Relaxed structures: YScCu2Ga2

In YScCu2Ga2, one Sc atom in 6 was replaced by Ti, Zr or Ta. All runs used one cell of 36 atoms, in which the atoms and the lattice relaxed.

YScCu2Ga2 (P-3m1), relaxed in HSE06:
{"group": "P-3m1", "cell": {"a": 4.295, "c": 6.809}, "sites": [["Cu", "2d", "1/3", "2/3", 0.7058], ["Ga", "2d", "1/3", "2/3", 0.2843], ["Sc", "1b", 0, 0, 0.5], ["Y", "1a", 0, 0, 0]]}

YScCu2Ga2 (P-3m1), relaxed in HISS:
{"group": "P-3m1", "cell": {"a": 4.285, "c": 6.797}, "sites": [["Cu", "2d", "1/3", "2/3", 0.705], ["Ga", "2d", "1/3", "2/3", 0.2852], ["Sc", "1b", 0, 0, 0.5], ["Y", "1a", 0, 0, 0]]}

Ti substituting for Sc in YScCu2Ga2 (P-3m1), 1 in 6, relaxed in r2SCAN:
{"group": "P-31m", "cell": {"a": 7.35, "c": 13.554}, "sites": [["Cu", "6k", 0, 0.3317, 0.0998], ["Cu", "6k", 0, 0.3335, 0.6032], ["Ga", "6k", 0, 0.33, 0.8951], ["Ga", "6k", 0, 0.3331, 0.3919], ["Sc", "1b", 0, 0, 0.5], ["Sc", "2c", "1/3", "2/3", 0], ["Sc", "2d", "1/3", "2/3", 0.5], ["Ti", "1a", 0, 0, 0], ["Y", "2e", 0, 0, 0.2484], ["Y", "4h", "1/3", "2/3", 0.2494]]}

Ti substituting for Sc in YScCu2Ga2 (P-3m1), 1 in 6, relaxed in PBEsol:
{"group": "P-31m", "cell": {"a": 7.311, "c": 13.372}, "sites": [["Cu", "6k", 0, 0.3324, 0.1013], ["Cu", "6k", 0, 0.3335, 0.6044], ["Ga", "6k", 0, 0.33, 0.8946], ["Ga", "6k", 0, 0.3331, 0.391], ["Sc", "1b", 0, 0, 0.5], ["Sc", "2c", "1/3", "2/3", 0], ["Sc", "2d", "1/3", "2/3", 0.5], ["Ti", "1a", 0, 0, 0], ["Y", "2e", 0, 0, 0.248], ["Y", "4h", "1/3", "2/3", 0.2492]]}

Ti substituting for Sc in YScCu2Ga2 (P-3m1), 1 in 6, relaxed in HSE06:
{"group": "P-31m", "cell": {"a": 7.41, "c": 13.59}, "sites": [["Cu", "6k", 0, 0.3324, 0.1002], ["Cu", "6k", 0, 0.3335, 0.6033], ["Ga", "6k", 0, 0.3289, 0.8954], ["Ga", "6k", 0, 0.3331, 0.3915], ["Sc", "1b", 0, 0, 0.5], ["Sc", "2c", "1/3", "2/3", 0], ["Sc", "2d", "1/3", "2/3", 0.5], ["Ti", "1a", 0, 0, 0], ["Y", "2e", 0, 0, 0.2485], ["Y", "4h", "1/3", "2/3", 0.2494]]}

Ti substituting for Sc in YScCu2Ga2 (P-3m1), 1 in 6, relaxed in HISS:
{"group": "P-31m", "cell": {"a": 7.393, "c": 13.566}, "sites": [["Cu", "6k", 0, 0.3328, 0.0998], ["Cu", "6k", 0, 0.3335, 0.603], ["Ga", "6k", 0, 0.3283, 0.8959], ["Ga", "6k", 0, 0.3331, 0.392], ["Sc", "1b", 0, 0, 0.5], ["Sc", "2c", "1/3", "2/3", 0], ["Sc", "2d", "1/3", "2/3", 0.5], ["Ti", "1a", 0, 0, 0], ["Y", "2e", 0, 0, 0.2485], ["Y", "4h", "1/3", "2/3", 0.2494]]}

Zr substituting for Sc in YScCu2Ga2 (P-3m1), 1 in 6, relaxed in r2SCAN:
{"group": "P-31m", "cell": {"a": 7.372, "c": 13.618}, "sites": [["Cu", "6k", 0, 0.3333, 0.6028], ["Cu", "6k", 0, 0.3334, 0.1032], ["Ga", "6k", 0, 0.3333, 0.3926], ["Ga", "6k", 0, 0.3341, 0.8921], ["Sc", "1b", 0, 0, 0.5], ["Sc", "2c", "1/3", "2/3", 0], ["Sc", "2d", "1/3", "2/3", 0.5], ["Y", "2e", 0, 0, 0.251], ["Y", "4h", "1/3", "2/3", 0.2505], ["Zr", "1a", 0, 0, 0]]}

Zr substituting for Sc in YScCu2Ga2 (P-3m1), 1 in 6, relaxed in PBEsol:
{"group": "P-31m", "cell": {"a": 7.332, "c": 13.43}, "sites": [["Cu", "6k", 0, 0.3334, 0.6042], ["Cu", "6k", 0, 0.3336, 0.1045], ["Ga", "6k", 0, 0.3333, 0.3918], ["Ga", "6k", 0, 0.334, 0.8914], ["Sc", "1b", 0, 0, 0.5], ["Sc", "2c", "1/3", "2/3", 0], ["Sc", "2d", "1/3", "2/3", 0.5], ["Y", "2e", 0, 0, 0.2506], ["Y", "4h", "1/3", "2/3", 0.2503], ["Zr", "1a", 0, 0, 0]]}

Zr substituting for Sc in YScCu2Ga2 (P-3m1), 1 in 6, relaxed in HSE06:
{"group": "P-31m", "cell": {"a": 7.434, "c": 13.643}, "sites": [["Cu", "6k", 0, 0.3333, 0.6031], ["Cu", "6k", 0, 0.3339, 0.1034], ["Ga", "6k", 0, 0.3331, 0.8924], ["Ga", "6k", 0, 0.3333, 0.3922], ["Sc", "1b", 0, 0, 0.5], ["Sc", "2c", "1/3", "2/3", 0], ["Sc", "2d", "1/3", "2/3", 0.5], ["Y", "2e", 0, 0, 0.2509], ["Y", "4h", "1/3", "2/3", 0.2504], ["Zr", "1a", 0, 0, 0]]}

Zr substituting for Sc in YScCu2Ga2 (P-3m1), 1 in 6, relaxed in HISS:
{"group": "P-31m", "cell": {"a": 7.417, "c": 13.623}, "sites": [["Cu", "6k", 0, 0.3333, 0.6028], ["Cu", "6k", 0, 0.3341, 0.103], ["Ga", "6k", 0, 0.3331, 0.8928], ["Ga", "6k", 0, 0.3333, 0.3927], ["Sc", "1b", 0, 0, 0.5], ["Sc", "2c", "1/3", "2/3", 0], ["Sc", "2d", "1/3", "2/3", 0.5], ["Y", "2e", 0, 0, 0.251], ["Y", "4h", "1/3", "2/3", 0.2505], ["Zr", "1a", 0, 0, 0]]}

Ta substituting for Sc in YScCu2Ga2 (P-3m1), 1 in 6, relaxed in r2SCAN:
{"group": "P-31m", "cell": {"a": 7.352, "c": 13.553}, "sites": [["Cu", "6k", 0, 0.3321, 0.0992], ["Cu", "6k", 0, 0.3337, 0.6037], ["Ga", "6k", 0, 0.3308, 0.8942], ["Ga", "6k", 0, 0.3329, 0.3917], ["Sc", "1b", 0, 0, 0.5], ["Sc", "2c", "1/3", "2/3", 0], ["Sc", "2d", "1/3", "2/3", 0.5], ["Ta", "1a", 0, 0, 0], ["Y", "2e", 0, 0, 0.2477], ["Y", "4h", "1/3", "2/3", 0.2499]]}

Ta substituting for Sc in YScCu2Ga2 (P-3m1), 1 in 6, relaxed in PBEsol:
{"group": "P-31m", "cell": {"a": 7.314, "c": 13.37}, "sites": [["Cu", "6k", 0, 0.3328, 0.1007], ["Cu", "6k", 0, 0.3338, 0.6048], ["Ga", "6k", 0, 0.331, 0.8937], ["Ga", "6k", 0, 0.3327, 0.3909], ["Sc", "1b", 0, 0, 0.5], ["Sc", "2c", "1/3", "2/3", 0], ["Sc", "2d", "1/3", "2/3", 0.5], ["Ta", "1a", 0, 0, 0], ["Y", "2e", 0, 0, 0.2471], ["Y", "4h", "1/3", "2/3", 0.2496]]}

Ta substituting for Sc in YScCu2Ga2 (P-3m1), 1 in 6, relaxed in HSE06:
{"group": "P-31m", "cell": {"a": 7.414, "c": 13.579}, "sites": [["Cu", "6k", 0, 0.3334, 0.1001], ["Cu", "6k", 0, 0.3336, 0.6037], ["Ga", "6k", 0, 0.3292, 0.8948], ["Ga", "6k", 0, 0.3329, 0.3912], ["Sc", "1b", 0, 0, 0.5], ["Sc", "2c", "1/3", "2/3", 0], ["Sc", "2d", "1/3", "2/3", 0.5], ["Ta", "1a", 0, 0, 0], ["Y", "2e", 0, 0, 0.2477], ["Y", "4h", "1/3", "2/3", 0.2499]]}

Ta substituting for Sc in YScCu2Ga2 (P-3m1), 1 in 6, relaxed in HISS:
{"group": "P-31m", "cell": {"a": 7.396, "c": 13.56}, "sites": [["Cu", "6k", 0, 0.3334, 0.0998], ["Cu", "6k", 0, 0.3336, 0.6035], ["Ga", "6k", 0, 0.3288, 0.8952], ["Ga", "6k", 0, 0.333, 0.3917], ["Sc", "1b", 0, 0, 0.5], ["Sc", "2c", "1/3", "2/3", 0], ["Sc", "2d", "1/3", "2/3", 0.5], ["Ta", "1a", 0, 0, 0], ["Y", "2e", 0, 0, 0.2482], ["Y", "4h", "1/3", "2/3", 0.2501]]}
